Relaxed structures: VMoN2

In VMoN2, one V atom in 9 was replaced by Sb or Ta. All runs used one cell of 36 atoms, in which the atoms and the lattice relaxed.

Sb substituting for V in VMoN2 (P-6m2), 1 in 9, relaxed in r2SCAN:
{"group": "R3m", "cell": {"a": 8.492, "c": 16.649}, "sites": [["Mo", "3a", 0, 0, 0.2725], ["Mo", "3a", 0, 0, 0.6159], ["Mo", "3a", 0, 0, 0.9454], ["Mo", "18c", 0.0002, 0.3313, 0.9445], ["N", "9b", 0.1028, 0.5514, 0.2007], ["N", "9b", 0.103, 0.5515, 0.0215], ["N", "9b", 0.1098, 0.5549, 0.3658], ["N", "9b", 0.1102, 0.2204, 0.0305], ["N", "9b", 0.1107, 0.2215, 0.8588], ["N", "9b", 0.1108, 0.5554, 0.8554], ["Sb", "3a", 0, 0, 0.4439], ["V", "3a", 0, 0, 0.1107], ["V", "3a", 0, 0, 0.7785], ["V", "18c", 0.0102, 0.3371, 0.778]]}

Sb substituting for V in VMoN2 (P-6m2), 1 in 9, relaxed in PBEsol:
{"group": "R3m", "cell": {"a": 8.441, "c": 16.553}, "sites": [["Mo", "3a", 0, 0, 0.2728], ["Mo", "3a", 0, 0, 0.6156], ["Mo", "3a", 0, 0, 0.9454], ["Mo", "18c", 0.0003, 0.3312, 0.9445], ["N", "9b", 0.1015, 0.5508, 0.2003], ["N", "9b", 0.1018, 0.5509, 0.0219], ["N", "9b", 0.1099, 0.5549, 0.3658], ["N", "9b", 0.1102, 0.2204, 0.0308], ["N", "9b", 0.1108, 0.2215, 0.8586], ["N", "9b", 0.1109, 0.5555, 0.8555], ["Sb", "3a", 0, 0, 0.444], ["V", "3a", 0, 0, 0.1108], ["V", "3a", 0, 0, 0.7784], ["V", "18c", 0.0092, 0.3365, 0.778]]}

Ta substituting for V in VMoN2 (P-6m2), 1 in 9, relaxed in r2SCAN:
{"group": "R3m", "cell": {"a": 8.459, "c": 16.452}, "sites": [["Mo", "3a", 0, 0, 0.2753], ["Mo", "3a", 0, 0, 0.6137], ["Mo", "3a", 0, 0, 0.9445], ["Mo", "18c", 0.0003, 0.333, 0.9444], ["N", "9b", 0.1077, 0.5538, 0.193], ["N", "9b", 0.1078, 0.5539, 0.0292], ["N", "9b", 0.1107, 0.5554, 0.3645], ["N", "9b", 0.1107, 0.2215, 0.0303], ["N", "9b", 0.1109, 0.2219, 0.191], ["N", "9b", 0.1111, 0.2222, 0.8586], ["Ta", "3a", 0, 0, 0.4444], ["V", "3a", 0, 0, 0.1106], ["V", "3a", 0, 0, 0.7784], ["V", "18c", 0.0035, 0.3342, 0.7778]]}

Ta substituting for V in VMoN2 (P-6m2), 1 in 9, relaxed in PBEsol:
{"group": "R3m", "cell": {"a": 8.409, "c": 16.362}, "sites": [["Mo", "3a", 0, 0, 0.2802], ["Mo", "3a", 0, 0, 0.6112], ["Mo", "3a", 0, 0, 0.942], ["Mo", "18c", 0.0003, 0.333, 0.6111], ["N", "9b", 0.107, 0.5535, 0.8596], ["N", "9b", 0.1071, 0.5536, 0.6959], ["N", "9b", 0.1108, 0.5554, 0.0312], ["N", "9b", 0.1108, 0.2215, 0.6972], ["N", "9b", 0.111, 0.2219, 0.8575], ["N", "9b", 0.1111, 0.2221, 0.5252], ["Ta", "3a", 0, 0, 0.1111], ["V", "3a", 0, 0, 0.4451], ["V", "3a", 0, 0, 0.7773], ["V", "18c", 0.0034, 0.334, 0.4445]]}
